Relaxed structures: ScPd5As

In ScPd5As, every Pd atom was replaced by Ag or Pt. Each began in the structure of ScPd5As, and the atoms and the lattice relaxed within its symmetry.

ScPd5As (P4/mmm), relaxed in PBEsol (our DFT code):
{"group": "P4/mmm", "cell": {"a": 3.98, "c": 6.916}, "sites": [["As", "1d", 0.5, 0.5, 0.5], ["Pd", "1c", 0.5, 0.5, 0], ["Pd", "4i", 0, 0.5, 0.2842], ["Sc", "1a", 0, 0, 0]]}

ScPd5As (P4/mmm), relaxed in LDA (VASP):
{"group": "P4/mmm", "cell": {"a": 3.949, "c": 6.869}, "sites": [["As", "1d", 0.5, 0.5, 0.5], ["Pd", "1c", 0.5, 0.5, 0], ["Pd", "4i", 0, 0.5, 0.283], ["Sc", "1a", 0, 0, 0]]}

ScPd5As (P4/mmm), relaxed in r2SCAN+rVV10 (our DFT code):
{"group": "P4/mmm", "cell": {"a": 3.993, "c": 6.946}, "sites": [["As", "1d", 0.5, 0.5, 0.5], ["Pd", "1c", 0.5, 0.5, 0], ["Pd", "4i", 0, 0.5, 0.284], ["Sc", "1a", 0, 0, 0]]}

ScPd5As (P4/mmm), relaxed in SCAN+rVV10 (VASP):
{"group": "P4/mmm", "cell": {"a": 3.98, "c": 6.929}, "sites": [["As", "1d", 0.5, 0.5, 0.5], ["Pd", "1c", 0.5, 0.5, 0], ["Pd", "4i", 0, 0.5, 0.2859], ["Sc", "1a", 0, 0, 0]]}

ScPd5As (P4/mmm), relaxed in HSE06 (our DFT code):
{"group": "P4/mmm", "cell": {"a": 4.007, "c": 6.954}, "sites": [["As", "1d", 0.5, 0.5, 0.5], ["Pd", "1c", 0.5, 0.5, 0], ["Pd", "4i", 0, 0.5, 0.2859], ["Sc", "1a", 0, 0, 0]]}

ScAg5As (P4/mmm), relaxed in PBEsol (our DFT code):
{"group": "P4/mmm", "cell": {"a": 4.233, "c": 7.275}, "sites": [["Ag", "1c", 0.5, 0.5, 0], ["Ag", "4i", 0, 0.5, 0.2734], ["As", "1d", 0.5, 0.5, 0.5], ["Sc", "1a", 0, 0, 0]]}

ScAg5As (P4/mmm), relaxed in LDA (VASP):
{"group": "P4/mmm", "cell": {"a": 4.17, "c": 7.25}, "sites": [["Ag", "1c", 0.5, 0.5, 0], ["Ag", "4i", 0, 0.5, 0.2717], ["As", "1d", 0.5, 0.5, 0.5], ["Sc", "1a", 0, 0, 0]]}

ScAg5As (P4/mmm), relaxed in r2SCAN+rVV10 (our DFT code):
{"group": "P4/mmm", "cell": {"a": 4.245, "c": 7.356}, "sites": [["Ag", "1c", 0.5, 0.5, 0], ["Ag", "4i", 0, 0.5, 0.2728], ["As", "1d", 0.5, 0.5, 0.5], ["Sc", "1a", 0, 0, 0]]}

ScAg5As (P4/mmm), relaxed in SCAN+rVV10 (VASP):
{"group": "P4/mmm", "cell": {"a": 4.253, "c": 7.257}, "sites": [["Ag", "1c", 0.5, 0.5, 0], ["Ag", "4i", 0, 0.5, 0.2746], ["As", "1d", 0.5, 0.5, 0.5], ["Sc", "1a", 0, 0, 0]]}

ScAg5As (P4/mmm), relaxed in HSE06 (our DFT code):
{"group": "P4/mmm", "cell": {"a": 4.374, "c": 7.188}, "sites": [["Ag", "1c", 0.5, 0.5, 0], ["Ag", "4i", 0, 0.5, 0.2765], ["As", "1d", 0.5, 0.5, 0.5], ["Sc", "1a", 0, 0, 0]]}

ScPt5As (P4/mmm), relaxed in PBEsol (our DFT code):
{"group": "P4/mmm", "cell": {"a": 3.992, "c": 6.998}, "sites": [["As", "1d", 0.5, 0.5, 0.5], ["Pt", "1c", 0.5, 0.5, 0], ["Pt", "4i", 0, 0.5, 0.2803], ["Sc", "1a", 0, 0, 0]]}

ScPt5As (P4/mmm), relaxed in LDA (VASP):
{"group": "P4/mmm", "cell": {"a": 3.971, "c": 6.978}, "sites": [["As", "1d", 0.5, 0.5, 0.5], ["Pt", "1c", 0.5, 0.5, 0], ["Pt", "4i", 0, 0.5, 0.2793], ["Sc", "1a", 0, 0, 0]]}

ScPt5As (P4/mmm), relaxed in r2SCAN+rVV10 (our DFT code):
{"group": "P4/mmm", "cell": {"a": 3.998, "c": 7.02}, "sites": [["As", "1d", 0.5, 0.5, 0.5], ["Pt", "1c", 0.5, 0.5, 0], ["Pt", "4i", 0, 0.5, 0.2806], ["Sc", "1a", 0, 0, 0]]}

ScPt5As (P4/mmm), relaxed in SCAN+rVV10 (VASP):
{"group": "P4/mmm", "cell": {"a": 3.948, "c": 7.012}, "sites": [["As", "1d", 0.5, 0.5, 0.5], ["Pt", "1c", 0.5, 0.5, 0], ["Pt", "4i", 0, 0.5, 0.2802], ["Sc", "1a", 0, 0, 0]]}

ScPt5As (P4/mmm), relaxed in HSE06 (our DFT code):
{"group": "P4/mmm", "cell": {"a": 4.006, "c": 7.002}, "sites": [["As", "1d", 0.5, 0.5, 0.5], ["Pt", "1c", 0.5, 0.5, 0], ["Pt", "4i", 0, 0.5, 0.2822], ["Sc", "1a", 0, 0, 0]]}

ScAg5As (P4/mmm), held on the lattice of ScPd5As, relaxed in r2SCAN (our DFT code):
{"group": "P4/mmm", "cell": {"a": 4.009, "c": 6.975}, "sites": [["Ag", "1c", 0.5, 0.5, 0], ["Ag", "4i", 0, 0.5, 0.2762], ["As", "1d", 0.5, 0.5, 0.5], ["Sc", "1a", 0, 0, 0]]}

ScAg5As (P4/mmm), held on the lattice of ScPd5As, relaxed in PBEsol (our DFT code):
{"group": "P4/mmm", "cell": {"a": 3.98, "c": 6.916}, "sites": [["Ag", "1c", 0.5, 0.5, 0], ["Ag", "4i", 0, 0.5, 0.2767], ["As", "1d", 0.5, 0.5, 0.5], ["Sc", "1a", 0, 0, 0]]}

ScAg5As (P4/mmm), held on the lattice of ScPd5As, relaxed in LDA (VASP):
{"group": "P4/mmm", "cell": {"a": 3.949, "c": 6.869}, "sites": [["Ag", "1c", 0.5, 0.5, 0], ["Ag", "4i", 0, 0.5, 0.2757], ["As", "1d", 0.5, 0.5, 0.5], ["Sc", "1a", 0, 0, 0]]}

ScAg5As (P4/mmm), held on the lattice of ScPd5As, relaxed in r2SCAN+rVV10 (our DFT code):
{"group": "P4/mmm", "cell": {"a": 3.992, "c": 6.948}, "sites": [["Ag", "1c", 0.5, 0.5, 0], ["Ag", "4i", 0, 0.5, 0.2764], ["As", "1d", 0.5, 0.5, 0.5], ["Sc", "1a", 0, 0, 0]]}

ScAg5As (P4/mmm), held on the lattice of ScPd5As, relaxed in SCAN+rVV10 (VASP):
{"group": "P4/mmm", "cell": {"a": 3.98, "c": 6.928}, "sites": [["Ag", "1c", 0.5, 0.5, 0], ["Ag", "4i", 0, 0.5, 0.278], ["As", "1d", 0.5, 0.5, 0.5], ["Sc", "1a", 0, 0, 0]]}

ScAg5As (P4/mmm), held on the lattice of ScPd5As, relaxed in HSE06 (our DFT code):
{"group": "P4/mmm", "cell": {"a": 4.008, "c": 6.953}, "sites": [["Ag", "1c", 0.5, 0.5, 0], ["Ag", "4i", 0, 0.5, 0.2783], ["As", "1d", 0.5, 0.5, 0.5], ["Sc", "1a", 0, 0, 0]]}
